Computed properties of ZnSbS3 (C2/m)

This crystal was derived from ZnPS3 (C2/m) by replacing P by Sb.

Method
The geometry is from r2SCAN+D3(BJ) (our DFT code, 500 eV cutoff) under symmetry constraints. Values from the hybrid HSE06+D3(BJ) (our DFT code) follow a separate relaxation.

Computing times, on virtual CPUs of a shared AMD EPYC server
Method | k-points | One run
r2SCAN+D3(BJ) (our DFT code) | 5×5×4 | 53 s on 1 CPU
r2SCAN+D3(BJ) (GPAW) | 5×5×4 | not given
r2SCAN+rVV10+SOC (our DFT code) | 5×5×4 | 60 s on 2 CPUs
TASK (VASP) | 5×5×4 | not given
sX-LDA (VASP) | 3×3×2 | not given
HSE06+D3(BJ) (our DFT code) | 5×5×4 | 50 s on 4 CPUs
One run is the wall time to compute the 10-atom cell from scratch, at fixed geometry with those k-points, plus any analysis of its bands, orbitals and charges, which differs between methods.

The cell's proportions changed by 36% as it relaxed. Spin-orbit coupling is left out of the properties listed below, though the crystal holds Sb. The formation energy's elemental references include the S8 molecule. HSE06+D3(BJ) (our DFT code): In tests on layered crystals, this functional made a layer's own lattice about 1% too small, and put the layers about 3% too close.

Structure
The crystal is monoclinic (C2/m). Its primitive cell in JSON:
{"lattice_angstrom": [[3.1533, -6.2538, 0.1766], [3.1533, 6.2538, 0.1766], [-1.7339, 0.0, 5.7664]], "species": ["Sb", "Sb", "S", "S", "S", "S", "S", "S", "Zn", "Zn"], "fractional": [[0.3901, 0.3901, 0.7508], [0.6099, 0.6099, 0.2492], [0.2489, 0.2489, 0.3221], [0.7511, 0.7511, 0.6779], [0.9555, 0.6024, 0.2454], [0.0445, 0.3976, 0.7546], [0.3976, 0.0445, 0.7546], [0.6024, 0.9555, 0.2454], [0.7773, 0.2227, 0.0], [0.2227, 0.7773, 0.0]]}

Properties
Property | Method and value
Band gap (eV) | r2SCAN+D3(BJ) gives 0.50, HSE06+D3(BJ) gives 1.15
Formation energy (eV/atom) | r2SCAN+D3(BJ) gives −0.358, HSE06+D3(BJ) gives −0.357
Volume per atom (Å³) | r2SCAN+D3(BJ) gives 23.13, HSE06+D3(BJ) gives 21.36

In r2SCAN+D3(BJ) the gap is indirect; the valence edge is mainly S p; the conduction edge is mainly S p and Sb s. rVV10 in our DFT code disagrees on the band gap, giving 0.00 eV. Local-orbital LDA in the program CP2K disagrees on the band gap, giving 0.19 eV. Local-orbital LDA in the program SIESTA has no result, as it relaxes the crystal to another structure.

Stability
At 0 K, r2SCAN+D3(BJ) finds no imaginary vibration at the zone centre, though local-orbital LDA in the program CP2K finds almost no stiffness against one strain.